Relaxed structures: Ag2BiO3

In Ag2BiO3, one Ag atom in 8 (3-fold site) was replaced by Zn, Au or Hg. All runs used one cell of 24 atoms, in which the atoms and the lattice relaxed.

Ag2BiO3 (Pnn2), relaxed in PBEsol:
{"group": "Pnn2", "cell": {"a": 6.041, "b": 6.246, "c": 9.541}, "sites": [["Ag", "4c", 0.0284, 0.2573, 0.9958], ["Ag", "4c", 0.2462, 0.0003, 0.2549], ["Bi", "2a", 0, 0, 0.6435], ["Bi", "2b", 0, 0.5, 0.3542], ["O", "4c", 0.1135, 0.7156, 0.5088], ["O", "4c", 0.1752, 0.6866, 0.1924], ["O", "4c", 0.1966, 0.8173, 0.8179]]}

Ag2BiO3 (Pnn2), relaxed in HSEsol:
{"group": "Pnn2", "cell": {"a": 5.963, "b": 6.219, "c": 9.533}, "sites": [["Ag", "4c", 0.0254, 0.2488, 0], ["Ag", "4c", 0.2465, 0.0009, 0.2564], ["Bi", "2a", 0, 0, 0.6443], ["Bi", "2b", 0, 0.5, 0.3525], ["O", "4c", 0.1089, 0.7146, 0.5012], ["O", "4c", 0.1715, 0.6838, 0.1959], ["O", "4c", 0.1976, 0.8224, 0.8166]]}

Ag2BiO3 (Pnn2), relaxed in HSE06:
{"group": "Pnn2", "cell": {"a": 6.028, "b": 6.282, "c": 9.682}, "sites": [["Ag", "4c", 0.0264, 0.2469, 0.0012], ["Ag", "4c", 0.2461, 0.0005, 0.2576], ["Bi", "2a", 0, 0, 0.6464], ["Bi", "2b", 0, 0.5, 0.352], ["O", "4c", 0.1062, 0.7162, 0.4984], ["O", "4c", 0.1712, 0.6824, 0.1962], ["O", "4c", 0.197, 0.8236, 0.8161]]}

Zn substituting for Ag (3-fold site) in Ag2BiO3 (Pnn2), 1 in 8, spin-polarized, relaxed in PBEsol:
24
Lattice="6.0356 0.0017 -0.0622 0.0028 6.2202 -0.1264 -0.0989 -0.1949 9.5971" pbc="T T T"
O 1.941 1.566 -0.033
O 3.655 4.924 0.125
Bi 2.993 3.117 1.296
O 5.112 1.905 1.494
O 1.059 4.243 1.758
Ag 4.621 -0.038 2.386
Ag 1.558 -0.046 2.531
O 1.906 1.949 3.036
O 4.265 4.168 2.96
Bi 0.031 3.006 3.282
O 5.302 1.43 4.393
Ag 2.87 4.607 4.626
O 0.705 4.266 4.848
Ag 3.232 1.443 4.943
Bi 5.913 6.032 5.968
O 1.814 0.995 6.494
O 4.028 4.855 6.545
Ag 1.393 2.97 7.038
Ag 4.439 2.953 7.221
O 0.966 4.924 7.716
O 4.913 1.058 7.942
Bi 2.862 -0.148 8.232
Ag 5.715 4.53 9.402
Zn -0.031 1.379 9.538

Zn substituting for Ag (3-fold site) in Ag2BiO3 (Pnn2), 1 in 8, spin-polarized, relaxed in r2SCAN:
24
Lattice="6.0413 -0.0045 -0.0516 -0.0042 6.292 -0.1542 -0.0817 -0.2397 9.6119" pbc="T T T"
O 1.911 1.509 -0.021
O 3.613 5.06 0.127
Bi 2.994 3.156 1.266
O 5.151 1.923 1.513
O 1.069 4.273 1.75
Ag 1.588 -0.033 2.509
Ag 4.629 -0.042 2.46
O 4.277 4.164 2.926
O 1.918 2.015 3.002
Bi 0.038 3.038 3.245
O 5.354 1.505 4.398
Ag 2.893 4.607 4.645
O 0.682 4.31 4.789
Ag 3.244 1.44 4.911
Bi 5.929 6.042 5.971
O 1.85 0.937 6.509
O 4.046 4.857 6.585
Ag 1.409 2.955 7.008
Ag 4.453 2.928 7.246
O 0.961 4.95 7.675
O 4.901 1.008 7.984
Bi 2.863 -0.197 8.248
Ag 5.727 4.561 9.44
Zn -0.037 1.3 9.555

Au substituting for Ag (3-fold site) in Ag2BiO3 (Pnn2), 1 in 8, relaxed in PBEsol:
24
Lattice="6.0889 -0.0417 -0.101 -0.0429 6.275 -0.0206 -0.1622 -0.0326 9.4966" pbc="T T T"
O 3.777 4.875 0.074
O 2.214 1.181 0.178
Bi 2.958 3.136 1.361
O 4.872 1.97 1.812
O 0.973 4.335 1.83
Ag 4.513 0.002 2.345
Ag 1.421 0.036 2.456
O 4.151 4.295 2.944
O 1.755 2.039 3.055
Bi 6.002 3.135 3.254
Ag 2.795 4.839 4.608
Ag 3.238 1.546 4.652
O 5.396 1.88 4.847
O 0.607 4.629 4.779
Bi -0.127 6.241 6.083
O 1.946 1.007 6.455
O 3.983 5.079 6.533
Ag 1.409 3.005 6.935
Ag 4.307 3.119 7.104
O 1.055 4.964 7.646
O 4.578 1.209 7.849
Bi 2.848 6.133 8.085
Au 0.148 1.328 9.068
Ag 5.773 4.422 9.253

Au substituting for Ag (3-fold site) in Ag2BiO3 (Pnn2), 1 in 8, relaxed in HSEsol:
24
Lattice="6.0323 -0.1008 -0.156 -0.1037 6.3025 -0.0613 -0.2485 -0.0937 9.3771" pbc="T T T"
O 3.616 4.928 -0.017
O 2.087 1.056 0.078
Bi 2.919 3.061 1.288
O 4.82 1.901 1.776
O 0.949 4.273 1.79
Ag 4.397 6.202 2.167
Ag 1.45 0.009 2.391
O 4.134 4.199 2.802
O 1.756 2.058 2.983
Bi -0.072 3.16 3.256
Ag 2.819 4.774 4.485
Ag 3.243 1.549 4.642
O 0.593 4.651 4.6
O 5.429 1.901 4.695
Bi -0.181 6.147 5.919
O 1.872 0.851 6.328
O 3.808 5.046 6.481
Ag 1.096 2.9 6.697
Ag 4.005 3.091 7.083
O 0.887 4.932 7.464
O 4.216 1.228 7.882
Bi 2.637 6.075 7.91
Au -0.044 1.223 8.89
Ag 5.57 4.478 9.121

Au substituting for Ag (3-fold site) in Ag2BiO3 (Pnn2), 1 in 8, relaxed in HSE06:
24
Lattice="6.0995 -0.1286 -0.1952 -0.1316 6.3794 -0.0308 -0.3078 -0.047 9.5694" pbc="T T T"
O 2.143 1.065 0.023
O 3.63 4.952 -0.03
Bi 2.914 3.115 1.356
O 4.813 1.96 1.797
O 0.903 4.359 1.884
Ag 4.512 -0.087 2.217
Ag 1.418 0.041 2.446
O 4.129 4.259 2.862
O 1.72 2.107 3.044
Bi -0.12 3.224 3.338
Ag 2.832 4.805 4.609
Ag 3.241 1.579 4.745
O 5.451 1.907 4.722
O 0.559 4.7 4.729
Bi -0.205 6.203 6.066
O 1.853 0.864 6.448
O 3.789 5.131 6.644
Ag 1.033 2.953 6.803
Ag 3.98 3.152 7.256
O 0.839 5.021 7.631
O 4.239 1.254 8.014
Bi 2.614 6.175 8.085
Au -0.064 1.269 9.041
Ag 5.575 4.562 9.298

Hg substituting for Ag (3-fold site) in Ag2BiO3 (Pnn2), 1 in 8, relaxed in PBEsol (doubtful):
24
Lattice="6.0557 -0.0015 -0.0083 -0.0015 6.2375 -0.0011 -0.0133 -0.0013 9.7503" pbc="T T T"
O 3.759 4.99 0.127
Hg 0.176 1.411 0.271
Bi 2.947 3.188 1.411
O 4.868 1.878 1.836
O 1.003 4.287 1.81
Ag 4.374 6.188 2.483
Ag 1.4 6.202 2.554
O 1.855 1.942 3.039
O 4.027 4.225 3.083
Bi 6.006 3.151 3.527
Ag 3.226 1.519 4.693
O 0.678 4.85 4.769
Ag 2.869 4.62 4.985
O 5.353 1.719 5.135
Bi 0.055 0.024 6.306
O 2.049 1.116 6.666
O 4.183 5.06 6.76
Ag 1.682 3.083 7.307
Ag 4.634 3.094 7.348
O 1.239 5.03 7.952
O 4.929 1.141 8.085
Bi 3.065 6.217 8.289
O 2.22 1.521 9.546
Ag 5.891 4.6 9.634

Hg substituting for Ag (3-fold site) in Ag2BiO3 (Pnn2), 1 in 8, relaxed in r2SCAN:
24
Lattice="6.0651 0.0145 -0.0196 0.015 6.3118 0.0038 -0.0315 0.0063 9.7931" pbc="T T T"
O 3.763 5.158 0.112
Hg 0.192 1.47 0.307
Bi 2.955 3.272 1.416
O 4.896 1.929 1.815
O 1.033 4.375 1.869
Ag 4.402 6.283 2.465
Ag 1.455 6.312 2.621
O 1.898 2.026 3.026
O 4.033 4.28 3.048
Bi 6.039 3.21 3.531
Ag 3.254 1.555 4.734
O 0.646 4.83 4.88
Ag 2.891 4.684 4.968
O 5.438 1.697 5.079
Bi 0.028 0.005 6.344
O 2.049 1.079 6.667
O 4.156 5.124 6.822
Ag 1.656 3.101 7.328
Ag 4.59 3.132 7.41
O 1.259 5.103 8.002
O 4.859 1.147 8.112
Bi 3.05 6.3 8.295
O 2.152 1.508 9.494
Ag 5.901 4.726 9.713

Hg substituting for Ag (3-fold site) in Ag2BiO3 (Pnn2), 1 in 8, relaxed in HSE06:
24
Lattice="6.0622 0.0354 -0.0187 0.0365 6.3144 0.0127 -0.0298 0.0202 9.8604" pbc="T T T"
Ag 5.957 4.84 0.035
O 3.756 5.15 0.016
Hg 0.228 1.536 0.293
Bi 2.986 3.318 1.473
O 4.959 1.979 1.784
O 1.079 4.405 1.954
Ag 4.489 6.323 2.465
Ag 1.485 0.039 2.648
O 1.954 2.066 3.049
O 4.064 4.316 3.058
Bi 0.016 3.18 3.59
Ag 3.254 1.572 4.83
O 5.474 1.593 5.006
Ag 2.903 4.719 4.96
O 0.643 4.706 5.054
Bi 0.044 6.291 6.412
O 2.018 1.075 6.72
O 4.127 5.152 6.871
Ag 1.593 3.124 7.401
Ag 4.535 3.159 7.484
O 4.823 1.159 8.13
O 1.255 5.163 8.091
Bi 3.046 6.327 8.324
O 2.141 1.509 9.511
